Relaxed structures: YAl2

In YAl2, one Y atom in 8 was replaced by Zr, La or Lu. All runs used one cell of 24 atoms, in which the atoms and the lattice relaxed.

YAl2 (Fd-3m), relaxed in r2SCAN (our DFT code):
{"group": "Fd-3m", "origin": 2, "cell": {"a": 7.855}, "sites": [["Al", "16d", 0, 0, 0.5], ["Y", "8a", 0.125, 0.125, 0.125]]}

YAl2 (Fd-3m), relaxed in AM05 (VASP):
{"group": "Fd-3m", "origin": 2, "cell": {"a": 7.808}, "sites": [["Al", "16d", 0, 0, 0.5], ["Y", "8a", 0.125, 0.125, 0.125]]}

YAl2 (Fd-3m), relaxed in r2SCAN+SOC (our DFT code):
{"group": "Fd-3m", "origin": 2, "cell": {"a": 7.854}, "sites": [["Al", "16d", 0, 0, 0.5], ["Y", "8a", 0.125, 0.125, 0.125]]}

Zr substituting for Y in YAl2 (Fd-3m), 1 in 8, relaxed in r2SCAN (our DFT code):
{"group": "P-43m", "cell": {"a": 7.808}, "sites": [["Al", "4e", 0.1257, 0.1257, 0.8743], ["Al", "12i", 0.1283, 0.3767, 0.6233], ["Y", "3d", 0, 0, 0.5], ["Y", "4e", 0.2517, 0.2517, 0.2517], ["Zr", "1b", 0.5, 0.5, 0.5]]}

Zr substituting for Y in YAl2 (Fd-3m), 1 in 8, relaxed in PBE (our DFT code):
{"group": "P-43m", "cell": {"a": 7.831}, "sites": [["Al", "4e", 0.1256, 0.1256, 0.8744], ["Al", "12i", 0.1282, 0.3767, 0.6233], ["Y", "3d", 0, 0, 0.5], ["Y", "4e", 0.2519, 0.2519, 0.2519], ["Zr", "1b", 0.5, 0.5, 0.5]]}

Zr substituting for Y in YAl2 (Fd-3m), 1 in 8, relaxed in r2SCAN+SOC (our DFT code):
{"group": "P-43m", "cell": {"a": 7.808}, "sites": [["Al", "4e", 0.1257, 0.1257, 0.8743], ["Al", "12i", 0.1283, 0.3767, 0.6233], ["Y", "3d", 0, 0, 0.5], ["Y", "4e", 0.2517, 0.2517, 0.2517], ["Zr", "1b", 0.5, 0.5, 0.5]]}

La substituting for Y in YAl2 (Fd-3m), 1 in 8, relaxed in r2SCAN (our DFT code):
{"group": "P-43m", "cell": {"a": 7.891}, "sites": [["Al", "4e", 0.1244, 0.1244, 0.8756], ["Al", "12i", 0.1213, 0.3728, 0.6272], ["La", "1b", 0.5, 0.5, 0.5], ["Y", "3d", 0, 0, 0.5], ["Y", "4e", 0.2499, 0.2499, 0.2499]]}

La substituting for Y in YAl2 (Fd-3m), 1 in 8, relaxed in PBE (our DFT code):
{"group": "P-43m", "cell": {"a": 7.913}, "sites": [["Al", "4e", 0.1244, 0.1244, 0.8756], ["Al", "12i", 0.1216, 0.373, 0.627], ["La", "1b", 0.5, 0.5, 0.5], ["Y", "3d", 0, 0, 0.5], ["Y", "4e", 0.2497, 0.2497, 0.2497]]}

La substituting for Y in YAl2 (Fd-3m), 1 in 8, relaxed in r2SCAN+SOC (our DFT code):
{"group": "P-43m", "cell": {"a": 7.891}, "sites": [["Al", "4e", 0.1244, 0.1244, 0.8756], ["Al", "12i", 0.1213, 0.3728, 0.6272], ["La", "1b", 0.5, 0.5, 0.5], ["Y", "3d", 0, 0, 0.5], ["Y", "4e", 0.25, 0.25, 0.25]]}

Lu substituting for Y in YAl2 (Fd-3m), 1 in 8, relaxed in r2SCAN (our DFT code):
{"group": "P-43m", "cell": {"a": 7.836}, "sites": [["Al", "4e", 0.1252, 0.1252, 0.8748], ["Al", "12i", 0.126, 0.3755, 0.6245], ["Lu", "1b", 0.5, 0.5, 0.5], ["Y", "3d", 0, 0, 0.5], ["Y", "4e", 0.251, 0.251, 0.251]]}

Lu substituting for Y in YAl2 (Fd-3m), 1 in 8, relaxed in PBE (our DFT code):
{"group": "P-43m", "cell": {"a": 7.861}, "sites": [["Al", "4e", 0.1251, 0.1251, 0.8749], ["Al", "12i", 0.1257, 0.3753, 0.6247], ["Lu", "1b", 0.5, 0.5, 0.5], ["Y", "3d", 0, 0, 0.5], ["Y", "4e", 0.2511, 0.2511, 0.2511]]}

Lu substituting for Y in YAl2 (Fd-3m), 1 in 8, relaxed in AM05 (VASP):
{"group": "P-43m", "cell": {"a": 7.792}, "sites": [["Al", "4e", 0.1251, 0.1251, 0.8749], ["Al", "12i", 0.1258, 0.3754, 0.6246], ["Lu", "1b", 0.5, 0.5, 0.5], ["Y", "3d", 0, 0, 0.5], ["Y", "4e", 0.251, 0.251, 0.251]]}

Lu substituting for Y in YAl2 (Fd-3m), 1 in 8, relaxed in r2SCAN+SOC (our DFT code):
{"group": "P-43m", "cell": {"a": 7.835}, "sites": [["Al", "4e", 0.1252, 0.1252, 0.8748], ["Al", "12i", 0.1261, 0.3755, 0.6245], ["Lu", "1b", 0.5, 0.5, 0.5], ["Y", "3d", 0, 0, 0.5], ["Y", "4e", 0.2511, 0.2511, 0.2511]]}
